Orthorhombic MnFe14Al from first principles

The starting structure is a calculated one from the Alexandria database (agm005781936).

Method
We optimised the atoms and lattice with plane-wave PBEsol in VASP, keeping the symmetry. We then ran r2SCAN (VASP) on the result. For comparison we relaxed it with the machine-learned potential MACE-MPA-0.

Computing times, on virtual CPUs of a shared Intel Xeon server
Method | k-points | One run
PBEsol (VASP) | 7×7×4 | not given
r2SCAN (VASP) | 7×7×4 | not given
MACE-MPA-0 | n/a | under 1 s on 1 CPU
PBEsol+DMFT (w2dynamics) | 8×8×4 | 22 min on 16 CPUs
One run is the wall time to compute the 16-atom cell from scratch, at fixed geometry with those k-points, plus any analysis of its bands, orbitals and charges, which differs between methods. DMFT's k-points and times are for primitive cells, which can have fewer atoms, and one run covers its bands and all the iterations of its loop.

The formation energy's elemental references include antiferromagnetic fcc Mn. The spins were started parallel, and another order may lie lower.

Structure
The crystal is orthorhombic (Cmmm). Its primitive cell in extended XYZ format, in Å:
16
Lattice="0 -3.9546 -2.7996 0 3.9546 -2.7996 7.9063 0 0" pbc="T T T"
Al 0 0 -2.8
Mn 0 0 0
Fe 3.953 0 -2.8
Fe 3.953 0 0
Fe 0 1.977 -1.4
Fe 0 -1.977 -1.4
Fe 3.953 1.977 -1.4
Fe 3.953 -1.977 -1.4
Fe 1.961 -1.958 -2.8
Fe 5.945 1.958 -2.8
Fe 1.961 1.958 -2.8
Fe 5.945 -1.958 -2.8
Fe 2.005 0 -1.372
Fe 5.901 0 -4.227
Fe 2.005 0 -4.227
Fe 5.901 0 -1.372

Properties
Property | Method and value
Formation energy (eV/atom) | PBEsol gives −0.025, MACE-MPA-0 gives −0.026
Spin moment per atom (μB) | PBEsol gives 1.88, r2SCAN gives 2.27
Volume per atom (Å³) | PBEsol gives 10.94, MACE-MPA-0 gives 11.79
Bulk modulus (GPa) | MACE-MPA-0 gives 171

It has no band gap in PBEsol, and the states at the Fermi level are mainly Fe d. Dynamical mean-field theory (PBEsol+DMFT in w2dynamics; U = 6.6 eV and J = 0.82 eV on Fe d; U = 6 eV and J = 0.76 eV on Mn d) describes the paramagnet at 600 K. Such results depend on U and J. The paramagnet is a bad metal, in which d electrons of Mn and Fe scatter too strongly to form quasiparticles, so it has no mass enhancement. It has unscreened d moments of up to 2.4 μB.

Stability
At 0 K, MACE-MPA-0 finds no imaginary vibration in a supercell of 64 atoms.